Relaxed structures: LiMg2Pt

In strained LiMg2Pt, one Li atom in 8 was replaced by In or Au. All runs used one cell of 32 atoms, in which the atoms and the lattice normal to the strained plane relaxed.

In substituting for Li in LiMg2Pt (R-3m), under +2% of biaxial strain in the (111) plane, 1 in 8, relaxed in PBE (VASP):
{"group": "R-3m", "cell": {"a": 9.267, "c": 22.242}, "sites": [["In", "3a", 0, 0, 0], ["Li", "3b", 0, 0, 0.5], ["Li", "9d", 0, 0.5, 0.5], ["Li", "9e", 0, 0.5, 0], ["Mg", "6c", 0, 0, 0.1289], ["Mg", "6c", 0, 0, 0.3758], ["Mg", "18h", 0.002, 0.501, 0.1253], ["Mg", "18h", 0.0095, 0.5048, 0.3761], ["Pt", "6c", 0, 0, 0.2504], ["Pt", "18h", 0.0008, 0.5004, 0.7498]]}

Au substituting for Li in LiMg2Pt (R-3m), under +2% of biaxial strain in the (111) plane, 1 in 8, relaxed in PBE (VASP):
{"group": "R-3m", "cell": {"a": 9.267, "c": 22.076}, "sites": [["Au", "3a", 0, 0, 0], ["Li", "3b", 0, 0, 0.5], ["Li", "9d", 0, 0.5, 0.5], ["Li", "9e", 0, 0.5, 0], ["Mg", "6c", 0, 0, 0.1246], ["Mg", "6c", 0, 0, 0.375], ["Mg", "18h", 0.0001, 0.5, 0.8751], ["Mg", "18h", 0.002, 0.501, 0.6252], ["Pt", "6c", 0, 0, 0.25], ["Pt", "18h", 0.0034, 0.5017, 0.2493]]}
